Relaxed structures: Hf4ZrTi3S16

One point defect at a time was put into Hf4ZrTi3S16: Hf vacancy (site 2 of 2); Hf interstitial; Li interstitial. The perfect cell has 24 atoms. Its lattice was held, and the atoms relaxed.

A neutral Hf vacancy (site 2 of 2) in Hf4ZrTi3S16 (P-3m1), 24-atom cell, spin-polarized, relaxed in PBE+D3(BJ):
{"group": "P-3m1", "cell": {"a": 7.059, "c": 11.344}, "sites": [["Hf", "3f", 0, 0.5, 0.5], ["S", "2d", "1/3", "2/3", 0.3668], ["S", "2d", "1/3", "2/3", 0.8782], ["S", "6i", 0.1672, 0.3343, 0.6285], ["S", "6i", 0.1737, 0.3473, 0.1234], ["Ti", "3e", 0, 0.5, 0], ["Zr", "1a", 0, 0, 0]]}

A neutral Hf interstitial in Hf4ZrTi3S16 (P-3m1), 24-atom cell, spin-polarized, relaxed in PBE+D3(BJ):
{"group": "P3m1", "cell": {"a": 7.059, "c": 11.344}, "sites": [["Hf", "1b", "1/3", "2/3", 0.5034], ["Hf", "1b", "1/3", "2/3", 0.9703], ["Hf", "3d", 0.34, 0.17, 0.5007], ["S", "1a", 0, 0, 0.1077], ["S", "1a", 0, 0, 0.6247], ["S", "1c", "2/3", "1/3", 0.3645], ["S", "1c", "2/3", "1/3", 0.8707], ["S", "3d", 0.1588, 0.3176, 0.8555], ["S", "3d", 0.163, 0.3259, 0.3646], ["S", "3d", 0.5006, 0.0013, 0.6319], ["S", "3d", 0.505, 0.0101, 0.1077], ["Ti", "3d", 0.3219, 0.161, 0.9813], ["Zr", "1b", "1/3", "2/3", 0.2336]]}

A neutral Li interstitial in Hf4ZrTi3S16 (P-3m1), 24-atom cell, spin-polarized, relaxed in PBE+D3(BJ):
25
Lattice="3.5294 -6.1131 0 3.5294 6.1131 0 0 0 11.3436" pbc="T T T"
Ti 3.608 -0.114 0.142
Ti 1.846 2.937 0.142
Zr 5.355 2.929 0.156
Ti 0.088 -0.112 0.285
S 3.677 -2.115 1.533
S 1.856 0.909 1.537
S 5.352 0.826 1.583
S 3.533 3.977 1.583
S 3.598 -4.175 4.225
S 1.854 -1.154 4.225
S 5.339 -1.156 4.232
S 3.597 1.914 4.275
Hf 3.598 5.99 5.628
Hf 1.843 -3.175 5.739
Hf 3.596 -0.135 5.743
Hf 1.822 2.938 5.743
S 1.814 0.884 7.217
S 5.377 0.887 7.22
S 3.598 3.969 7.22
S 3.597 -2.162 7.252
Li 3.576 5.977 8.704
S 3.667 -4.241 10.097
S 1.832 -1.061 10.097
S 5.378 -1.134 10.134
S 3.538 1.88 10.067
